Computed properties of Zr4RuPt3Si4 (Pm)

The starting structure is that of ZrPtSi (Pnma), with 1/4 of the Pt replaced by Ru in one ordered arrangement.

VASP relaxed the cell in PBE, with PBE PAW potentials (Si, Zr_sv, Ru_pv, Pt), a 450 eV cutoff, Gaussian smearing of 0.1 eV. A copy was also relaxed with the machine-learned potential SevenNet-0.

Computing times, on virtual CPUs of a shared server
Method | k-points | One run
PBE (VASP) | 5×8×4 | 2.8 min on 2 CPUs
SevenNet-0 | n/a | under 1 s on 1 CPU
One run is the wall time to compute the 12-atom cell from scratch, at fixed geometry with those k-points, plus any analysis of its bands, orbitals and charges, which differs between methods.

The density of states is a broadened average over interpolated bands, and can be 20% or more from the value at the Fermi level itself. The k-mesh alone can make changes of about 3% in the density of states, so its trend here is hardly resolved.

Property | PBE | SevenNet-0
Formation energy (eV/atom) | −1.110 | −1.103
Volume per atom (Å³) | 16.45 | 16.55
Bulk modulus (GPa) | n/a | 179
Density of states within 0.4 eV of E_F (states/eV per atom) | 0.52 | n/a

It has no band gap in PBE, and the states at the Fermi level are mainly Zr d, Pt d and Ru d.

At 0 K, SevenNet-0 finds no imaginary vibration in a supercell of 48 atoms.

data_Zr4RuPt3Si4
_symmetry_space_group_name_H-M 'Pm'
_symmetry_Int_Tables_number 6
_cell_length_a 6.64
_cell_length_b 3.933
_cell_length_c 7.559
_cell_angle_alpha 90
_cell_angle_beta 90.28
_cell_angle_gamma 90
loop_
_atom_site_label
_atom_site_fract_x
_atom_site_fract_y
_atom_site_fract_z
Si1 0.7309 0.5 0.871
Si2 0.2268 0.5 0.6201
Si3 0.7719 0 0.39
Si4 0.2662 0 0.1205
Zr1 0.0177 0 0.8179
Zr2 0.5234 0 0.678
Zr3 0.48 0.5 0.323
Zr4 0.9734 0.5 0.18
Ru1 0.8572 0.5 0.5621
Pt1 0.3512 0.5 0.9366
Pt2 0.1518 0 0.4347
Pt3 0.6494 0 0.0661